Relaxed structures: Bi2S2Te

Sheets with different numbers of (0001) layers were taken from layered Bi2S2Te, stacked as in the bulk. Indices refer to the conventional cell of the ordered crystal (R-3m). Each sheet stands free in vacuum, and its atoms and in-plane lattice relaxed.

Bi2S2Te (R-3m), relaxed in rVV10 (our DFT code):
{"group": "R-3m", "cell": {"a": 4.239, "c": 28.662}, "sites": [["Bi", "6c", 0, 0, 0.4099], ["S", "6c", 0, 0, 0.2093], ["Te", "3a", 0, 0, 0]]}

Bi2S2Te (R-3m), relaxed in r2SCAN+D3(BJ) (our DFT code):
{"group": "R-3m", "cell": {"a": 4.156, "c": 28.891}, "sites": [["Bi", "6c", 0, 0, 0.4079], ["S", "6c", 0, 0, 0.2124], ["Te", "3a", 0, 0, 0]]}

Bi2S2Te (R-3m), relaxed in r2SCAN+rVV10 (our DFT code):
{"group": "R-3m", "cell": {"a": 4.158, "c": 28.903}, "sites": [["Bi", "6c", 0, 0, 0.4079], ["S", "6c", 0, 0, 0.2122], ["Te", "3a", 0, 0, 0]]}

A sheet of Bi2S2Te (R-3m), 1 layer, relaxed in HSE06+D3 (VASP):
5
Lattice="4.1308 0 0 -2.0654 3.5774 0 0 0 20.1139" pbc="T T F"
S 0 2.385 6.561
Bi 2.065 1.192 7.897
Te 0 0 10.057
Bi 0 2.385 12.216
S 2.065 1.192 13.553

A sheet of Bi2S2Te (R-3m), 1 layer, relaxed in rVV10 (our DFT code):
5
Lattice="4.2094 0 0 -2.1047 3.6455 0 0 0 20.1139" pbc="T T F"
S 0 2.43 6.475
Bi 2.105 1.215 7.847
Te 0 0 10.057
Bi 0 2.43 12.267
S 2.105 1.215 13.639

A sheet of Bi2S2Te (R-3m), 1 layer, relaxed in r2SCAN+D3(BJ) (our DFT code):
5
Lattice="4.1417 0 0 -2.0708 3.5868 0 0 0 20.1139" pbc="T T F"
S 0 2.391 6.54
Bi 2.071 1.196 7.891
Te 0 0 10.057
Bi 0 2.391 12.223
S 2.071 1.196 13.574

A sheet of Bi2S2Te (R-3m), 1 layer, relaxed in r2SCAN+rVV10 (our DFT code):
5
Lattice="4.1392 0 0 -2.0696 3.5846 0 0 0 20.1139" pbc="T T F"
S 0 2.39 6.537
Bi 2.07 1.195 7.892
Te 0 0 10.057
Bi 0 2.39 12.222
S 2.07 1.195 13.576

A sheet of Bi2S2Te (R-3m), 2 layers, relaxed in HSE06+D3 (VASP):
10
Lattice="4.1337 0 0 -2.0669 3.5799 0 0 0 29.6978" pbc="T T F"
S 0 2.387 6.421
Bi 2.067 1.193 7.755
Te 0 0 9.914
Bi 0 2.387 12.07
S 2.067 1.193 13.402
S 0 0 16.296
Bi 0 2.387 17.628
Te 2.067 1.193 19.783
Bi 0 0 21.942
S 0 2.387 23.277

A sheet of Bi2S2Te (R-3m), 2 layers, relaxed in rVV10 (our DFT code):
10
Lattice="4.2232 0 0 -2.1116 3.6574 0 0 0 29.6978" pbc="T T F"
S 0 2.438 6.482
Bi 2.112 1.219 7.843
Te 0 0 10.051
Bi 0 2.438 12.249
S 2.112 1.219 13.622
S 0 0 16.076
Bi 0 2.438 17.449
Te 2.112 1.219 19.647
Bi 0 0 21.854
S 0 2.438 23.215

A sheet of Bi2S2Te (R-3m), 2 layers, relaxed in r2SCAN+D3(BJ) (our DFT code):
10
Lattice="4.1484 0 0 -2.0742 3.5926 0 0 0 29.6978" pbc="T T F"
S 0 2.395 6.512
Bi 2.074 1.198 7.858
Te 0 0 10.022
Bi 0 2.395 12.179
S 2.074 1.198 13.526
S 0 0 16.172
Bi 0 2.395 17.518
Te 2.074 1.198 19.676
Bi 0 0 21.84
S 0 2.395 23.186

A sheet of Bi2S2Te (R-3m), 2 layers, relaxed in r2SCAN+rVV10 (our DFT code):
10
Lattice="4.148 0 0 -2.074 3.5923 0 0 0 29.6978" pbc="T T F"
S 0 2.395 6.504
Bi 2.074 1.197 7.852
Te 0 0 10.015
Bi 0 2.395 12.174
S 2.074 1.197 13.526
S 0 0 16.172
Bi 0 2.395 17.524
Te 2.074 1.197 19.683
Bi 0 0 21.846
S 0 2.395 23.194

A sheet of Bi2S2Te (R-3m), 3 layers, relaxed in HSE06+D3 (VASP):
15
Lattice="4.1347 0 0 -2.0673 3.5808 0 0 0 39.2817" pbc="T T F"
S 0 2.387 6.283
Bi 2.067 1.194 7.617
Te 0 0 9.774
Bi 0 2.387 11.928
S 2.067 1.194 13.26
S 0 0 16.156
Bi 0 2.387 17.488
Te 2.067 1.194 19.641
Bi 0 0 21.794
S 0 2.387 23.125
S 2.067 1.194 26.022
Bi 0 0 27.354
Te 0 2.387 29.507
Bi 2.067 1.194 31.665
S 0 0 32.999

A sheet of Bi2S2Te (R-3m), 3 layers, relaxed in rVV10 (our DFT code):
15
Lattice="4.2282 0 0 -2.1141 3.6617 0 0 0 39.2817" pbc="T T F"
S 0 2.441 6.495
Bi 2.114 1.221 7.853
Te 0 0 10.058
Bi 0 2.441 12.254
S 2.114 1.221 13.625
S 0 0 16.075
Bi 0 2.441 17.443
Te 2.114 1.221 19.641
Bi 0 0 21.839
S 0 2.441 23.206
S 2.114 1.221 25.657
Bi 0 0 27.027
Te 0 2.441 29.223
Bi 2.114 1.221 31.429
S 0 0 32.787

A sheet of Bi2S2Te (R-3m), 3 layers, relaxed in r2SCAN+D3(BJ) (our DFT code):
15
Lattice="4.1522 0 0 -2.0761 3.5959 0 0 0 39.2817" pbc="T T F"
S 0 2.397 6.511
Bi 2.076 1.199 7.855
Te 0 0 10.018
Bi 0 2.397 12.173
S 2.076 1.199 13.517
S 0 0 16.143
Bi 0 2.397 17.485
Te 2.076 1.199 19.641
Bi 0 0 21.796
S 0 2.397 23.139
S 2.076 1.199 25.764
Bi 0 0 27.109
Te 0 2.397 29.264
Bi 2.076 1.199 31.427
S 0 0 32.771

A sheet of Bi2S2Te (R-3m), 3 layers, relaxed in r2SCAN+rVV10 (our DFT code):
15
Lattice="4.151 0 0 -2.0755 3.5949 0 0 0 39.2817" pbc="T T F"
S 0 2.397 6.477
Bi 2.076 1.198 7.822
Te 0 0 9.984
Bi 0 2.397 12.142
S 2.076 1.198 13.492
S 0 0 16.134
Bi 0 2.397 17.482
Te 2.076 1.198 19.641
Bi 0 0 21.799
S 0 2.397 23.148
S 2.076 1.198 25.789
Bi 0 0 27.139
Te 0 2.397 29.297
Bi 2.076 1.198 31.459
S 0 0 32.805
